Relaxed structures from a DFT study of Fe on Sn's site in SnO2 (P42/mnm)

They can include metastable forms, forms that only their symmetry keeps from distorting, and reference structures, such as a clean host or a free molecule. Many lattices were held, and may come from another functional.

A supercell with the defect (1 Fe, 48 O and 23 Sn atoms, charge +1, net moment 3 μB), relaxed in r2SCAN:
72
Lattice="9.5296 0 0 0 9.5296 0 0 0 9.6208" pbc="T T T"
Fe 0 0 0
Sn 4.765 0 0
O 1.368 1.368 0
O 6.204 1.469 0
O 3.273 3.273 0
O 8.06 3.326 0
Sn 0 4.765 0
Sn 4.765 4.765 0
O 1.469 6.204 0
O 6.257 6.257 0
O 3.326 8.06 0
O 8.162 8.162 0
O 8.66 0.87 1.442
O 0.87 8.66 1.445
O 3.825 0.915 1.6
Sn 2.357 2.357 1.601
Sn 7.151 2.378 1.583
O 0.915 3.826 1.599
O 5.689 3.84 1.598
O 3.84 5.69 1.598
O 8.614 5.704 1.6
Sn 2.378 7.152 1.582
Sn 7.173 7.173 1.601
O 5.703 8.614 1.599
Sn 0 0 3.181
Sn 4.765 0 3.202
O 1.442 1.444 3.203
O 6.265 1.426 3.188
O 3.299 3.299 3.197
O 8.103 3.264 3.188
Sn 0 4.765 3.202
Sn 4.765 4.765 3.204
O 6.231 6.231 3.196
O 1.428 6.264 3.187
O 3.265 8.102 3.187
O 8.086 8.088 3.204
O 3.854 0.936 4.81
O 8.612 0.918 4.811
Sn 2.388 2.388 4.81
Sn 7.157 2.373 4.811
O 5.697 3.833 4.81
O 0.936 3.854 4.811
O 3.833 5.697 4.81
O 8.593 5.676 4.81
Sn 7.142 7.142 4.81
Sn 2.372 7.157 4.81
O 0.917 8.612 4.81
O 5.676 8.593 4.811
Sn 0 0 6.44
Sn 4.764 0 6.419
O 1.444 1.442 6.417
O 6.264 1.427 6.433
O 3.299 3.299 6.424
O 8.102 3.266 6.433
Sn 0 4.765 6.419
Sn 4.765 4.765 6.417
O 6.231 6.231 6.424
O 1.426 6.265 6.433
O 3.264 8.103 6.433
O 8.088 8.086 6.417
O 3.826 0.916 8.021
Sn 2.357 2.357 8.02
Sn 7.151 2.378 8.038
O 0.915 3.825 8.021
O 5.689 3.84 8.023
O 3.84 5.69 8.023
O 8.614 5.703 8.021
Sn 2.378 7.151 8.038
Sn 7.173 7.173 8.02
O 5.704 8.614 8.021
O 8.66 0.87 8.176
O 0.869 8.66 8.178

A supercell with the defect (1 Fe, 128 O and 63 Sn atoms, charge +1, net moment 3 μB), relaxed in r2SCAN:
192
Lattice="-9.5296 -9.5296 0 9.5296 -9.5296 0 0 -9.5296 12.8278" pbc="T T T"
O -1.467 -15.733 0
Sn 0 -14.285 0
O -3.307 -12.837 0
O 1.461 -12.839 0
O -6.204 -10.997 0
O -1.458 -10.987 0
O 3.309 -10.99 0
Sn -4.756 -9.53 0
Sn 0 -9.53 0
Sn 4.756 -9.53 0
O -8.163 -8.164 0
O -3.309 -8.07 0
O 1.458 -8.072 0
O 6.204 -8.063 0
O -6.256 -6.256 0
O -1.461 -6.22 0
O 3.307 -6.222 0
Sn -4.765 -4.765 0
Sn 0 -4.774 0
Sn 4.765 -4.765 0
O -3.273 -3.274 0
O 1.467 -3.326 0
O -1.366 -1.366 0
Fe 0 0 0
O -0.871 -18.188 1.435
O -8.659 -10.401 1.435
Sn -2.381 -16.678 1.581
Sn 2.358 -16.701 1.599
O -3.837 -15.222 1.604
O 0.917 -15.236 1.593
O -5.692 -13.367 1.604
O -0.923 -13.371 1.607
O 3.843 -13.372 1.595
Sn -7.148 -11.911 1.581
Sn -2.382 -11.911 1.604
Sn 2.38 -11.91 1.604
Sn 7.172 -11.888 1.599
O -3.842 -10.453 1.607
O 0.924 -10.454 1.606
O 5.706 -10.447 1.593
O -5.706 -8.612 1.593
O -0.924 -8.604 1.606
O 3.842 -8.606 1.607
Sn -2.38 -7.149 1.604
Sn 2.382 -7.148 1.604
O -3.843 -5.687 1.595
O 0.923 -5.688 1.607
O -0.917 -3.823 1.593
Sn 0 -19.059 3.163
O -3.263 -17.635 3.18
O 1.442 -17.618 3.193
O -1.425 -15.796 3.18
O 3.297 -15.761 3.196
Sn -4.765 -14.294 3.202
Sn 0.005 -14.298 3.204
Sn 4.765 -14.294 3.206
O -8.105 -12.793 3.18
O -3.308 -12.838 3.205
O 1.463 -12.843 3.207
O 6.232 -12.827 3.195
O -6.266 -10.954 3.18
O -1.457 -10.986 3.209
O 3.313 -10.992 3.207
O 8.087 -10.972 3.193
Sn -4.768 -9.524 3.204
Sn 0 -9.529 3.214
Sn 4.768 -9.535 3.204
O -3.313 -8.067 3.207
O 1.458 -8.073 3.209
O -1.463 -6.216 3.207
O 3.308 -6.221 3.205
Sn -0.005 -4.761 3.204
O 0.92 -19.98 4.779
O -0.92 -18.139 4.779
O 3.835 -18.134 4.807
Sn -2.377 -16.682 4.802
Sn 2.385 -16.674 4.81
O -3.834 -15.225 4.801
O 0.925 -15.224 4.807
O 5.689 -15.219 4.81
O -5.695 -13.364 4.801
O -0.931 -13.381 4.805
O 3.841 -13.37 4.81
O 8.604 -13.364 4.807
Sn -7.153 -11.906 4.802
Sn -2.382 -11.912 4.809
Sn 2.382 -11.912 4.814
Sn 7.145 -11.914 4.81
O -3.852 -10.461 4.805
O 0.925 -10.454 4.82
O 5.695 -10.455 4.807
O -0.925 -8.604 4.82
O 3.852 -8.598 4.805
Sn -2.382 -7.147 4.814
Sn 2.383 -7.147 4.809
O 0.931 -5.678 4.805
O 1.454 -22.363 6.408
O -1.458 -20.517 6.409
O 3.303 -20.512 6.408
Sn 0 -19.059 6.397
O -3.303 -17.606 6.408
O 1.458 -17.602 6.409
O -6.221 -15.75 6.411
O -1.454 -15.756 6.408
O 3.308 -15.75 6.416
Sn -4.765 -14.294 6.409
Sn 0 -14.294 6.414
Sn 4.765 -14.294 6.419
O -3.308 -12.838 6.411
O 1.454 -12.833 6.42
O 6.221 -12.839 6.416
O -1.458 -10.987 6.419
O 3.303 -10.983 6.42
Sn -4.765 -9.53 6.414
Sn 0 -9.529 6.43
Sn 4.765 -9.53 6.414
O -3.303 -8.076 6.42
O 1.458 -8.072 6.419
O -1.454 -6.226 6.42
Sn 0 -4.765 6.414
O -0.931 -22.911 8.023
Sn -2.383 -21.442 8.019
Sn 2.382 -21.441 8.014
O -3.852 -19.99 8.023
O 0.925 -19.984 8.007
O -5.695 -18.134 8.02
O -0.925 -18.134 8.007
O 3.852 -18.128 8.023
Sn -7.145 -16.674 8.018
Sn -2.382 -16.677 8.014
Sn 2.382 -16.677 8.019
Sn 7.153 -16.682 8.026
O -8.604 -15.224 8.02
O -3.841 -15.219 8.017
O 0.931 -15.207 8.023
O 5.695 -15.225 8.027
O -5.689 -13.37 8.017
O -0.925 -13.364 8.02
O 3.835 -13.364 8.027
Sn -2.385 -11.914 8.018
Sn 2.377 -11.906 8.026
O -3.835 -10.455 8.02
O 0.92 -10.45 8.049
O -0.92 -8.609 8.049
Sn 0.005 -23.827 9.624
O -3.308 -22.367 9.623
O 1.463 -22.373 9.621
O -1.458 -20.516 9.618
O 3.313 -20.522 9.621
Sn -4.768 -19.054 9.624
Sn 0 -19.059 9.614
Sn 4.768 -19.064 9.624
O -8.087 -17.617 9.635
O -3.313 -17.597 9.621
O 1.457 -17.602 9.618
O 6.267 -17.635 9.647
O -6.232 -15.761 9.632
O 3.308 -15.751 9.623
O 8.105 -15.796 9.647
O -1.463 -15.746 9.621
Sn -4.765 -14.294 9.622
Sn -0.005 -14.291 9.624
Sn 4.765 -14.294 9.625
O -3.297 -12.827 9.632
O 1.425 -12.793 9.647
O -1.442 -10.971 9.635
O 3.263 -10.954 9.647
Sn 0 -9.529 9.664
O 0.917 -24.765 11.235
O -0.923 -22.9 11.221
O 3.843 -22.901 11.233
Sn -2.382 -21.441 11.223
Sn 2.38 -21.439 11.224
O -3.842 -19.982 11.221
O 0.924 -19.984 11.221
O 5.706 -19.977 11.235
O -5.706 -18.142 11.235
O -0.924 -18.134 11.221
O 3.842 -18.136 11.221
Sn -7.172 -16.701 11.229
Sn -2.38 -16.679 11.223
Sn 2.382 -16.678 11.223
Sn 7.148 -16.678 11.247
O -3.843 -15.217 11.233
O 0.923 -15.218 11.221
O 5.692 -15.222 11.224
O -0.917 -13.353 11.235
O 3.838 -13.367 11.224
Sn -2.358 -11.888 11.228
Sn 2.381 -11.911 11.247
O 8.659 -18.187 11.393
O 0.871 -10.401 11.392

A supercell with the defect (1 Fe, 48 O and 23 Sn atoms, charge +1, net moment 3 μB), relaxed in HSE06:
72
Lattice="9.5124 0 0 0 9.5124 0 0 0 9.5805" pbc="T T T"
Fe 0 0 0
Sn 4.756 0 0
O 1.366 1.366 0
O 6.196 1.467 0
O 3.263 3.262 0
O 8.045 3.317 0
Sn 0 4.756 0
Sn 4.756 4.756 0
O 1.467 6.196 0
O 6.25 6.25 0
O 3.317 8.045 0
O 8.146 8.146 0
O 8.645 0.868 1.447
O 0.868 8.644 1.449
O 3.82 0.913 1.593
Sn 2.354 2.354 1.598
Sn 7.136 2.377 1.577
O 0.913 3.82 1.593
O 5.677 3.836 1.59
O 3.836 5.677 1.59
O 8.599 5.693 1.593
Sn 2.377 7.136 1.576
Sn 7.158 7.159 1.598
O 5.692 8.599 1.593
Sn 0 0 3.171
Sn 4.756 0 3.189
O 1.44 1.442 3.192
O 6.252 1.428 3.174
O 3.293 3.293 3.185
O 8.084 3.26 3.174
Sn 0 4.756 3.189
Sn 4.756 4.756 3.192
O 6.219 6.219 3.185
O 1.429 6.251 3.174
O 3.261 8.083 3.174
O 8.07 8.072 3.192
O 3.847 0.932 4.79
O 8.596 0.916 4.791
Sn 2.383 2.383 4.79
Sn 7.143 2.369 4.791
O 0.932 3.847 4.791
O 5.685 3.827 4.79
O 3.827 5.685 4.79
O 8.58 5.666 4.79
Sn 2.369 7.143 4.79
Sn 7.13 7.13 4.79
O 0.916 8.596 4.79
O 5.666 8.58 4.791
Sn 0 0 6.409
Sn 4.756 0 6.391
O 1.442 1.44 6.389
O 6.251 1.429 6.407
O 3.293 3.293 6.395
O 8.083 3.261 6.406
Sn 0 4.756 6.391
Sn 4.756 4.756 6.389
O 6.219 6.219 6.395
O 1.428 6.252 6.406
O 3.26 8.084 6.406
O 8.072 8.07 6.389
O 3.82 0.913 7.987
Sn 2.354 2.354 7.982
Sn 7.136 2.377 8.004
O 0.913 3.82 7.987
O 5.677 3.836 7.991
O 3.836 5.677 7.99
O 8.599 5.692 7.987
Sn 2.377 7.136 8.004
Sn 7.159 7.158 7.982
O 5.693 8.599 7.987
O 8.645 0.868 8.132
O 0.868 8.645 8.133

A supercell with the defect (1 Fe, 48 O and 23 Sn atoms, charge +1, net moment 3 μB), relaxed in PBEsol:
72
Lattice="9.5435 0 0 0 9.5435 0 0 0 9.6478" pbc="T T T"
Fe 0 0 0
Sn 4.772 0 0
O 1.368 1.368 0
O 6.212 1.476 0
O 3.276 3.276 0
O 8.068 3.332 0
Sn 0 4.772 0
Sn 4.772 4.772 0
O 1.476 6.212 0
O 6.267 6.267 0
O 3.332 8.068 0
O 8.175 8.175 0
O 8.678 0.866 1.43
O 0.866 8.678 1.434
O 3.832 0.914 1.604
Sn 2.356 2.357 1.6
Sn 7.164 2.379 1.587
O 0.914 3.833 1.604
O 5.697 3.846 1.603
O 3.847 5.697 1.603
O 8.63 5.711 1.604
Sn 2.379 7.165 1.587
Sn 7.187 7.187 1.6
O 5.71 8.629 1.604
Sn 0 0 3.187
Sn 4.772 0 3.211
O 1.445 1.447 3.211
O 6.28 1.426 3.197
O 3.3 3.3 3.203
O 8.117 3.263 3.197
Sn 0 4.771 3.211
Sn 4.772 4.772 3.212
O 6.244 6.243 3.203
O 1.428 6.278 3.197
O 3.265 8.115 3.197
O 8.097 8.099 3.211
O 3.863 0.938 4.824
O 8.628 0.916 4.825
Sn 2.393 2.393 4.824
Sn 7.169 2.375 4.824
O 5.703 3.84 4.824
O 0.938 3.863 4.824
O 3.84 5.703 4.824
O 8.606 5.68 4.824
Sn 2.375 7.169 4.824
Sn 7.151 7.151 4.824
O 0.916 8.628 4.823
O 5.68 8.606 4.824
Sn 4.771 0 6.437
O 1.447 1.445 6.436
O 3.3 3.3 6.445
Sn 0 4.772 6.437
Sn 4.772 4.772 6.436
O 6.243 6.244 6.445
O 8.099 8.097 6.436
Sn 0 0 6.461
O 6.278 1.428 6.451
O 8.115 3.265 6.451
O 1.426 6.28 6.451
O 3.263 8.117 6.451
O 3.833 0.914 8.044
Sn 2.357 2.356 8.048
O 0.914 3.832 8.044
O 5.697 3.847 8.045
O 3.846 5.697 8.045
O 8.629 5.71 8.044
Sn 7.187 7.187 8.048
O 5.711 8.63 8.044
Sn 7.165 2.379 8.061
Sn 2.379 7.164 8.061
O 8.678 0.866 8.214
O 0.866 8.678 8.217
